Relaxed structures: LaRuCoB2

Films of LaRuCoB2 with (100) faces were cut to different thicknesses. Each has the bulk's composition, and bare surfaces. The in-plane lattice was held at the bulk's, and all atoms relaxed.

LaRuCoB2 (I-4m2), relaxed in r2SCAN+rVV10:
{"group": "I-4m2", "cell": {"a": 3.782, "c": 10.086}, "sites": [["B", "4e", 0, 0, 0.3282], ["Co", "2d", 0, 0.5, 0.75], ["La", "2a", 0, 0, 0], ["Ru", "2c", 0, 0.5, 0.25]]}

The (100) surface of LaRuCoB2 (I-4m2), 5.6 Å film, relaxed in r2SCAN:
15
Lattice="3.7908 0 0 0 10.1461 0 0 0 16.7647" pbc="T T F"
La 1.895 5.063 6.332
B 1.895 8.12 6.534
Ru 0 2.715 6.556
Co 0 7.527 6.634
B 1.895 1.863 6.716
La 0 0.097 8.382
Co 1.895 2.799 8.382
B 0 3.595 8.382
B 0 6.582 8.382
Ru 1.895 7.374 8.382
B 1.895 1.863 10.049
Co 0 7.527 10.131
Ru 0 2.715 10.208
B 1.895 8.12 10.231
La 1.895 5.063 10.432

The (100) surface of LaRuCoB2 (I-4m2), 5.6 Å film, relaxed in PBEsol:
15
Lattice="3.7646 0 0 0 9.9859 0 0 0 16.7647" pbc="T T F"
La 1.882 5.002 6.329
Ru 0 2.692 6.574
B 1.882 8.019 6.578
B 1.882 1.837 6.733
Co 0 7.379 6.657
La 0 0.08 8.382
Co 1.882 2.795 8.382
B 0 3.647 8.382
B 0 6.334 8.382
Ru 1.882 7.185 8.382
B 1.882 1.837 10.032
Co 0 7.379 10.108
Ru 0 2.692 10.191
B 1.882 8.019 10.187
La 1.882 5.002 10.435

The (100) surface of LaRuCoB2 (I-4m2), 5.6 Å film, relaxed in r2SCAN+rVV10:
15
Lattice="3.7821 0 0 0 10.0846 0 0 0 16.7647" pbc="T T F"
La 1.891 5.035 6.329
B 1.891 8.087 6.543
Ru 0 2.698 6.558
Co 0 7.482 6.637
B 1.891 1.844 6.719
La 0 0.086 8.382
Co 1.891 2.785 8.382
B 0 3.591 8.382
B 0 6.519 8.382
Ru 1.891 7.321 8.382
B 1.891 1.844 10.046
Co 0 7.482 10.127
Ru 0 2.698 10.206
B 1.891 8.087 10.222
La 1.891 5.035 10.436

The (100) surface of LaRuCoB2 (I-4m2), 7.5 Å film, relaxed in r2SCAN:
20
Lattice="3.7908 0 0 0 10.1461 0 0 0 18.647" pbc="T T F"
La 1.895 5.146 6.414
B 1.895 2.015 6.546
Ru 0 2.756 6.488
B 1.895 7.952 6.628
Co 0 7.503 6.818
La 0 10.128 8.017
Co 1.895 2.688 8.335
B 0 3.504 8.355
B 0 6.668 8.616
Ru 1.895 7.444 8.589
B 1.895 1.595 10.031
Ru 0 2.371 10.058
Co 0 7.761 10.312
B 1.895 8.577 10.292
La 1.895 5.055 10.63
Co 1.895 2.43 11.829
B 0 2.878 12.019
B 0 7.088 12.101
La 0 0.073 12.233
Ru 1.895 7.829 12.159

The (100) surface of LaRuCoB2 (I-4m2), 7.5 Å film, relaxed in PBEsol:
20
Lattice="3.7646 0 0 0 9.9859 0 0 0 18.647" pbc="T T F"
La 1.882 5.055 6.455
B 1.882 1.989 6.612
Ru 0 2.727 6.555
B 1.882 7.833 6.642
Co 0 7.345 6.814
La 0 9.972 8.062
Co 1.882 2.672 8.398
B 0 3.547 8.41
B 0 6.469 8.603
Ru 1.882 7.313 8.59
B 1.882 1.476 10.044
Ru 0 2.321 10.057
Co 0 7.665 10.249
B 1.882 8.54 10.237
La 1.882 4.979 10.585
Co 1.882 2.352 11.833
B 0 2.84 12.005
B 0 6.982 12.035
Ru 1.882 7.719 12.092
La 0 0.062 12.192

The (100) surface of LaRuCoB2 (I-4m2), 7.5 Å film, relaxed in r2SCAN+rVV10:
20
Lattice="3.7821 0 0 0 10.0846 0 0 0 18.647" pbc="T T F"
La 1.891 5.112 6.415
Ru 0 2.737 6.498
B 1.891 1.993 6.561
B 1.891 7.914 6.626
Co 0 7.456 6.815
La 0 10.067 8.035
Co 1.891 2.675 8.346
B 0 3.501 8.365
B 0 6.611 8.609
Ru 1.891 7.399 8.585
B 1.891 1.569 10.038
Ru 0 2.357 10.062
Co 0 7.717 10.301
B 1.891 8.543 10.282
La 1.891 5.025 10.612
Co 1.891 2.414 11.832
B 0 2.872 12.021
B 0 7.035 12.086
Ru 1.891 7.78 12.149
La 0 0.07 12.232

The (100) surface of LaRuCoB2 (I-4m2), 9.4 Å film, relaxed in r2SCAN:
25
Lattice="3.7908 0 0 0 10.1461 0 0 0 20.5293" pbc="T T F"
La 1.895 5.119 6.361
B 1.895 7.94 6.531
B 1.895 1.977 6.592
Ru 0 2.703 6.559
Co 0 7.455 6.695
La 0 0.037 8.183
Co 1.895 2.591 8.426
B 0 3.369 8.442
B 0 6.801 8.532
Ru 1.895 7.567 8.503
B 1.895 1.619 10.265
Ru 0 2.457 10.265
La 1.895 5.047 10.265
Co 0 7.77 10.265
B 1.895 8.671 10.265
B 0 6.801 11.997
Ru 1.895 7.567 12.026
Co 1.895 2.591 12.103
B 0 3.369 12.088
La 0 0.037 12.347
Co 0 7.455 13.834
B 1.895 1.977 13.938
Ru 0 2.703 13.97
B 1.895 7.94 13.998
La 1.895 5.119 14.169

The (100) surface of LaRuCoB2 (I-4m2), 9.4 Å film, relaxed in PBEsol:
25
Lattice="3.7646 0 0 0 9.9859 0 0 0 20.5293" pbc="T T F"
La 1.882 5.035 6.438
B 1.882 1.93 6.62
Ru 0 2.662 6.58
B 1.882 7.835 6.568
Co 0 7.33 6.724
La 0 0.032 8.21
Co 1.882 2.546 8.45
B 0 3.35 8.458
Ru 1.882 7.455 8.536
B 0 6.651 8.554
B 1.882 1.516 10.265
Ru 0 2.403 10.265
La 1.882 4.967 10.265
Co 0 7.673 10.265
B 1.882 8.627 10.265
B 0 6.651 11.975
Ru 1.882 7.455 11.993
Co 1.882 2.546 12.079
B 0 3.35 12.072
La 0 0.032 12.319
Co 0 7.33 13.806
B 1.882 1.93 13.91
Ru 0 2.662 13.95
B 1.882 7.835 13.961
La 1.882 5.035 14.092

The (100) surface of LaRuCoB2 (I-4m2), 9.4 Å film, relaxed in r2SCAN+rVV10:
25
Lattice="3.7821 0 0 0 10.0846 0 0 0 20.5293" pbc="T T F"
La 1.891 5.088 6.373
B 1.891 7.912 6.541
B 1.891 1.951 6.597
Ru 0 2.682 6.561
Co 0 7.419 6.701
La 0 0.035 8.193
Co 1.891 2.574 8.428
B 0 3.357 8.441
B 0 6.746 8.533
Ru 1.891 7.519 8.508
B 1.891 1.597 10.265
Ru 0 2.443 10.265
La 1.891 5.013 10.265
Co 0 7.721 10.265
B 1.891 8.631 10.265
B 0 6.746 11.997
Ru 1.891 7.519 12.021
Co 1.891 2.574 12.101
B 0 3.357 12.088
La 0 0.035 12.337
Co 0 7.419 13.828
B 1.891 1.951 13.933
Ru 0 2.682 13.969
B 1.891 7.912 13.988
La 1.891 5.088 14.156

The (100) surface of LaRuCoB2 (I-4m2), 11.3 Å film, relaxed in r2SCAN:
30
Lattice="3.7908 0 0 0 10.1461 0 0 0 22.4117" pbc="T T F"
La 1.895 5.146 6.381
Ru 0 2.71 6.504
B 1.895 7.983 6.527
B 1.895 1.964 6.569
Co 0 7.517 6.712
La 0 10.139 8.039
Co 1.895 2.647 8.368
B 0 3.44 8.366
B 0 6.752 8.532
Ru 1.895 7.521 8.503
B 1.895 1.726 10.189
Ru 0 2.519 10.189
Co 0 7.62 10.345
B 1.895 8.408 10.347
La 1.895 5.076 10.368
La 0 0.003 12.044
Co 1.895 2.547 12.067
B 0 3.335 12.065
B 0 6.799 12.223
Ru 1.895 7.592 12.223
B 1.895 1.679 13.88
Ru 0 2.448 13.909
Co 0 7.72 14.044
B 1.895 8.513 14.045
La 1.895 5.066 14.372
Co 1.895 2.444 15.7
B 0 7.037 15.843
B 0 2.91 15.885
Ru 1.895 7.783 15.908
La 0 0.073 16.03

The (100) surface of LaRuCoB2 (I-4m2), 11.3 Å film, relaxed in PBEsol:
30
Lattice="3.7646 0 0 0 9.9859 0 0 0 22.4117" pbc="T T F"
La 1.882 5.048 6.447
Ru 0 2.658 6.544
B 1.882 1.91 6.617
B 1.882 7.884 6.563
Co 0 7.387 6.726
La 0 0 8.115
Co 1.882 2.615 8.409
B 0 3.436 8.396
B 0 6.582 8.535
Ru 1.882 7.39 8.519
B 1.882 1.667 10.212
Ru 0 2.488 10.21
Co 0 7.509 10.331
B 1.882 8.329 10.334
La 1.882 4.998 10.377
La 0 0.005 12.034
Co 1.882 2.516 12.08
B 0 3.336 12.077
B 0 6.66 12.199
Ru 1.882 7.481 12.202
B 1.882 1.589 13.877
Ru 0 2.397 13.893
Co 0 7.608 14.003
B 1.882 8.429 14.015
La 1.882 4.993 14.296
Co 1.882 2.394 15.685
B 0 2.891 15.849
B 0 6.903 15.795
Ru 1.882 7.651 15.868
La 0 0.055 15.965

The (100) surface of LaRuCoB2 (I-4m2), 11.3 Å film, relaxed in r2SCAN+rVV10:
30
Lattice="3.7821 0 0 0 10.0846 0 0 0 22.4117" pbc="T T F"
La 1.891 5.104 6.391
Ru 0 2.683 6.518
B 1.891 7.947 6.534
B 1.891 1.935 6.587
Co 0 7.469 6.711
La 0 10.08 8.082
Co 1.891 2.63 8.382
B 0 3.43 8.377
B 0 6.695 8.528
Ru 1.891 7.473 8.502
B 1.891 1.707 10.203
Ru 0 2.51 10.201
Co 0 7.582 10.335
B 1.891 8.382 10.336
La 1.891 5.047 10.367
La 0 0.005 12.045
Co 1.891 2.54 12.077
B 0 3.34 12.076
B 0 6.75 12.209
Ru 1.891 7.553 12.21
B 1.891 1.653 13.884
Ru 0 2.431 13.909
Co 0 7.673 14.03
B 1.891 8.472 14.035
La 1.891 5.037 14.33
Co 1.891 2.427 15.701
B 0 6.977 15.825
B 0 2.905 15.877
Ru 1.891 7.725 15.894
La 0 0.062 16.02
